Relaxed structures: TaInS2

In TaInS2, every In atom was replaced by Sc, Sb or Lu. Each began in the structure of TaInS2, and the atoms and the lattice relaxed within its symmetry.

TaInS2 (P-6m2), relaxed in r2SCAN+SOC (our DFT code):
{"group": "P-6m2", "cell": {"a": 3.308, "c": 8.815}, "sites": [["In", "1e", "2/3", "1/3", 0], ["S", "2i", "2/3", "1/3", 0.3234], ["Ta", "1b", 0, 0, 0.5]]}

TaScS2 (P-6m2), unstable to distortion according to a learned potential, relaxed in r2SCAN (our DFT code):
{"group": "P-6m2", "cell": {"a": 3.345, "c": 8.246}, "sites": [["S", "2i", "2/3", "1/3", 0.3115], ["Sc", "1e", "2/3", "1/3", 0], ["Ta", "1b", 0, 0, 0.5]]}

TaScS2 (P-6m2), unstable to distortion according to a learned potential, relaxed in PBEsol (our DFT code):
{"group": "P-6m2", "cell": {"a": 3.299, "c": 8.197}, "sites": [["S", "2i", "2/3", "1/3", 0.3097], ["Sc", "1e", "2/3", "1/3", 0], ["Ta", "1b", 0, 0, 0.5]]}

TaScS2 (P-6m2), unstable to distortion according to a learned potential, relaxed in r2SCAN+SOC (our DFT code):
{"group": "P-6m2", "cell": {"a": 3.344, "c": 8.246}, "sites": [["S", "2i", "2/3", "1/3", 0.3115], ["Sc", "1e", "2/3", "1/3", 0], ["Ta", "1b", 0, 0, 0.5]]}

TaSbS2 (P-6m2), relaxed in PBEsol (our DFT code):
{"group": "P-6m2", "cell": {"a": 3.307, "c": 8.574}, "sites": [["S", "2i", "2/3", "1/3", 0.3201], ["Sb", "1e", "2/3", "1/3", 0], ["Ta", "1b", 0, 0, 0.5]]}

TaSbS2 (P-6m2), relaxed in PBE (Quantum ESPRESSO):
{"group": "P-6m2", "cell": {"a": 3.353, "c": 8.686}, "sites": [["S", "2i", "2/3", "1/3", 0.3217], ["Sb", "1e", "2/3", "1/3", 0], ["Ta", "1b", 0, 0, 0.5]]}

TaSbS2 (P-6m2), relaxed in r2SCAN+SOC (our DFT code):
{"group": "P-6m2", "cell": {"a": 3.345, "c": 8.626}, "sites": [["S", "2i", "2/3", "1/3", 0.3215], ["Sb", "1e", "2/3", "1/3", 0], ["Ta", "1b", 0, 0, 0.5]]}

TaLuS2 (P-6m2), unstable to distortion according to a learned potential, relaxed in r2SCAN (our DFT code):
{"group": "P-6m2", "cell": {"a": 3.387, "c": 8.418}, "sites": [["Lu", "1e", "2/3", "1/3", 0], ["S", "2i", "2/3", "1/3", 0.317], ["Ta", "1b", 0, 0, 0.5]]}

TaLuS2 (P-6m2), unstable to distortion according to a learned potential, relaxed in PBEsol (our DFT code):
{"group": "P-6m2", "cell": {"a": 3.34, "c": 8.371}, "sites": [["Lu", "1e", "2/3", "1/3", 0], ["S", "2i", "2/3", "1/3", 0.3154], ["Ta", "1b", 0, 0, 0.5]]}

TaLuS2 (P-6m2), unstable to distortion according to a learned potential, relaxed in r2SCAN+SOC (our DFT code):
{"group": "P-6m2", "cell": {"a": 3.384, "c": 8.415}, "sites": [["Lu", "1e", "2/3", "1/3", 0], ["S", "2i", "2/3", "1/3", 0.3168], ["Ta", "1b", 0, 0, 0.5]]}
